Computed properties of Zr3TaSe7Te (Cm)

The starting structure is that of ZrSe2 (P-3m1), with 1/8 of the Se replaced by Te and 1/4 of the Zr replaced by Ta in one ordered arrangement.

r2SCAN+D3(BJ): meta-GGA DFT (our DFT code), gave the structure
HSE06+D3(BJ): hybrid DFT (VASP), at the r2SCAN+D3(BJ) geometry
rVV10: plane-wave DFT (our DFT code), relaxed for itself

Computing times, on virtual CPUs of a shared AMD EPYC server
Method | k-points | One run
r2SCAN+D3(BJ) (our DFT code) | 9×9×9 | 4.3 min on 8 CPUs
r2SCAN+D3(BJ) (VASP) | 9×9×9 | not given
rVV10 (our DFT code) | 9×9×9 | 3.7 min on 6 CPUs
OFR2 (VASP) | 9×9×9 | not given
r2SCAN+rVV10 (our DFT code) | 9×9×9 | 86 s on 8 CPUs
MS-B86bl (VASP) | 9×9×9 | not given
HSE06+D3(BJ) (VASP) | 8×8×8 | not given
One run is the wall time to compute the 12-atom cell from scratch, at fixed geometry with those k-points, plus any analysis of its bands, orbitals and charges, which differs between methods. HSE06+D3(BJ) (VASP) takes its exact exchange from every second k-point along each axis.

HSE06+D3(BJ) tends to make a metal's bands too wide and its moments too large, so a GGA is often nearer to measurement. The density of states is a broadened average over interpolated bands, and can be 20% or more from the value at the Fermi level itself. The k-mesh alone can make changes of about 3% in the density of states, so its trend here is hardly resolved.

The crystal is monoclinic, Cm (No. 8), with a = 14.232 Å, b = 3.719 Å, c = 12.922 Å, β = 117.3°. Its sites are Se 2a (0.8728, 0, 0.2602), 2a (0.1225, 0, 0.2367), 2a (0.3721, 0, 0.5180), 2a (0.6222, 0, 0.4698), 2a (0.8746, 0, 0.7731), 2a (0.3743, 0, 0.0268), 2a (0.6260, 0, 0.9842); Zr 2a (0.0011, 0, 0.0046), 2a (0.9942, 0, 0.4914), 2a (0.4972, 0, 0.7510); Te 2a (0.1449, 0, 0.7349); Ta 2a (0.4980, 0, 0.2495).

Method | Formation energy (eV/atom) | Volume per atom (Å³) | Density of states within 0.4 eV of E_F (states/eV per atom)
r2SCAN+D3(BJ) | −1.319 | 25.33 | 0.32
HSE06+D3(BJ) | n/a | n/a | 0.23
rVV10 | −1.085 | 25.91 | 0.37

It has no band gap in r2SCAN+D3(BJ), and the states at the Fermi level are mainly Zr d and Ta d. It has none in HSE06+D3(BJ) either.